Crystal record: Zn3Sn3Sb5P (Cm)

This crystal was built from ZnSnAs2 (R3m) by replacing As by P, then replacing 83.3% of the P by Sb in an ordered pattern.

How was it computed?
Structure relaxed by r2SCAN in our DFT code. Relaxed separately: PBEsol (our DFT code).

Computing times, on virtual CPUs of a shared Intel Xeon server
Method | k-points | One run
r2SCAN (our DFT code) | 5×6×6 | 3.6 min on 6 CPUs
r2SCAN (VASP) | 5×6×6 | not given
PBEsol (our DFT code) | 5×6×6 | 5.6 min on 2 CPUs
HSE06 (our DFT code) | 5×6×6 | 7.5 min on 12 CPUs
One run is the wall time to compute the 12-atom cell from scratch, at fixed geometry with those k-points, plus any analysis of its bands, orbitals and charges, which differs between methods.

The formation energy's elemental references include orthorhombic P. The density of states is a broadened average over interpolated bands, and can be 20% or more from the value at the Fermi level itself.

Where are the atoms?
The crystal is monoclinic (Cm). Its primitive cell in POSCAR format:
Zn3Sn3Sb5P
1.0
2.1746 1.2555 7.2119
-6.5496 -3.7814 0.0106
0.0036 -7.5692 0.0053
Zn Sb P Sn
3 5 1 3
Direct
0.99 0.9704 0
0.9932 0.3573 0.3047
0.9932 0.662 0.6953
0.9424 0.9791 0.335
0.9424 0.3141 0.665
0.3809 0.4635 0.3266
0.3809 0.7901 0.6734
0.3816 0.1303 0
0.9245 0.6409 0
0.5575 0.8526 0.3347
0.5575 0.1873 0.6653
0.5748 0.5254 0

What does the calculation predict?
Property | Method and value
Formation energy (eV/atom) | r2SCAN gives −0.098, PBEsol gives −0.019
Volume per atom (Å³) | r2SCAN gives 29.82, PBEsol gives 29.16
Density of states within 0.4 eV of E_F (states/eV per atom) | r2SCAN gives 0.08, PBEsol gives 0.12

It has no band gap in r2SCAN.